Relaxed structures: PrMn2Si2

In PrMn2Si2, a fraction x of the Si atoms was replaced by Ge. Every composition used one cell of 10 atoms with 4 of these sites, and the atoms and the lattice relaxed.

PrMn2Si2 (I4/mmm), spin-polarized, relaxed in PBEsol (VASP):
{"group": "I4/mmm", "cell": {"a": 3.897, "c": 10.201}, "sites": [["Mn", "4d", 0, 0.5, 0.25], ["Pr", "2a", 0, 0, 0], ["Si", "4e", 0, 0, 0.3777]]}

PrMn2Ge2 (I4/mmm), spin-polarized, relaxed in PBEsol (VASP) (doubtful):
{"group": "I4/mmm", "cell": {"a": 3.912, "c": 10.888}, "sites": [["Ge", "4e", 0, 0, 0.3779], ["Mn", "4d", 0, 0.5, 0.25], ["Pr", "2a", 0, 0, 0]]}

PrMn2Ge2 (started in I4/mmm), spin-polarized, relaxed in PBEsol+U (our DFT code):
{"group": "Fmmm", "cell": {"a": 5.596, "b": 5.598, "c": 10.893}, "sites": [["Ge", "8i", 0, 0, 0.3756], ["Mn", "8f", 0.25, 0.25, 0.25], ["Pr", "4a", 0, 0, 0]]}
